CaSnO2 (Pmma)

This crystal was derived from BaPbO2 (Pma2; itself made from PbO by substitution) by replacing Ba by Ca, then replacing Pb by Sn.

Method
Structure relaxed by PBEsol in the program VASP. Also run on that structure: the hybrid HSE06@PBE (GPAW). Relaxed separately: the machine-learned potential MACE-MPA-0.

Computing times, on virtual CPUs of a shared server
Method | k-points | One run
PBEsol (VASP) | 7×7×7 | not given
SCAN (VASP) | 7×7×7 | not given
HSE06@PBE (GPAW) | 4×4×4 | 5.5 min on 6 CPUs
MACE-MPA-0 | n/a | under 1 s on 1 CPU
One run is the wall time to compute the 8-atom cell from scratch, at fixed geometry with those k-points, plus any analysis of its bands, orbitals and charges, which differs between methods.

A machine-learned potential finds that this structure, once disturbed, distorts and gains at least 46 meV per atom. The HSE06@PBE k-mesh misses a band edge, which was reached by a step of 0.16 eV along the PBEsol bands.

Structure
data_CaSnO2
_symmetry_space_group_name_H-M 'Pmma'
_symmetry_Int_Tables_number 51
_cell_length_a 4.731
_cell_length_b 4.763
_cell_length_c 5.395
_cell_angle_alpha 90
_cell_angle_beta 90
_cell_angle_gamma 90
loop_
_atom_site_label
_atom_site_fract_x
_atom_site_fract_y
_atom_site_fract_z
O1 0.25 0.5 0.7158
O2 0.25 0 0.3587
Ca1 0.25 0.5 0.2733
Sn1 0.25 0 0.75

Ca has 5 O at 2.37 to 2.43 Å; Sn has 5 O at 2.11 to 2.44 Å.

Properties
Property | PBEsol | HSE06@PBE | MACE-MPA-0
Band gap (eV) | 0.71 | 1.36 | n/a
Formation energy (eV/atom) | −2.083 | n/a | −2.102
Volume per atom (Å³) | 15.20 | n/a | 16.94

In PBEsol the gap is indirect; the valence edge is mainly O p and Sn s.

Stability
At 0 K, PBEsol finds it unstable, with imaginary vibration at the zone centre (down to 192i cm⁻¹).